Cubic Rh7Cd from first principles

Rh7Cd was built from Rh7Al (Fm-3m) by replacing Al by Cd.

How was it computed?
Structure relaxed by PBEsol in the program VASP. Also run on that structure: the hybrid HSE06 (VASP). Relaxed separately: the machine-learned potential PET-OMat-S and r2SCAN (VASP).

Computing times, on virtual CPUs of a shared Intel Xeon server
Method | k-points | One run
PBEsol (VASP) | 9×9×9 | 1.8 min on 1 CPU
r2SCAN (VASP) | 9×9×9 | 2.3 min on 8 CPUs
HSE06 (VASP) | 8×8×8 | 2.2 h on 16 CPUs
PET-OMat-S | n/a | under 1 s on 1 CPU
One run is the wall time to compute the 8-atom cell from scratch, at fixed geometry with those k-points, plus any analysis of its bands, orbitals and charges, which differs between methods. HSE06 (VASP) takes its exact exchange from every second k-point along each axis.

HSE06 tends to make a metal's bands too wide and its moments too large, so a GGA is often nearer to measurement. The density of states is a broadened average over interpolated bands, and can be 20% or more from the value at the Fermi level itself.

Where are the atoms?
data_Rh7Cd
_symmetry_space_group_name_H-M 'Fm-3m'
_symmetry_Int_Tables_number 225
_cell_length_a 7.664
_cell_length_b 7.664
_cell_length_c 7.664
_cell_angle_alpha 90
_cell_angle_beta 90
_cell_angle_gamma 90
loop_
_atom_site_label
_atom_site_fract_x
_atom_site_fract_y
_atom_site_fract_z
Cd1 0 0 0.5
Rh1 0 0 0
Rh2 0 0.25 0.25

What is known of its stability?
At 0 K, PBEsol finds no imaginary vibration at the zone centre. In PBEsol it is unstable against its elements.

What does the calculation predict?
Property | Method and value
Formation energy (eV/atom) | PBEsol gives 0.062, PET-OMat-S gives 0.056, r2SCAN gives 0.037
Volume per atom (Å³) | PBEsol gives 14.07, PET-OMat-S gives 14.68, r2SCAN gives 14.36
Bulk modulus (GPa) | PBEsol gives 258, PET-OMat-S gives 209, r2SCAN gives 245
Density of states at E_F (states/eV per atom) | PBEsol gives 1.23, HSE06 gives 0.58, r2SCAN gives 1.15
Shear modulus (GPa) | PBEsol gives 131, PET-OMat-S gives 110, r2SCAN gives 124
Debye temperature from elasticity (K) | PBEsol gives 449, PET-OMat-S gives 414, r2SCAN gives 438
Highest phonon at Γ (cm⁻¹) | PBEsol gives 262, PET-OMat-S gives 246

It has no band gap in PBEsol, and the states at the Fermi level are mainly Rh d. It has none in HSE06 either.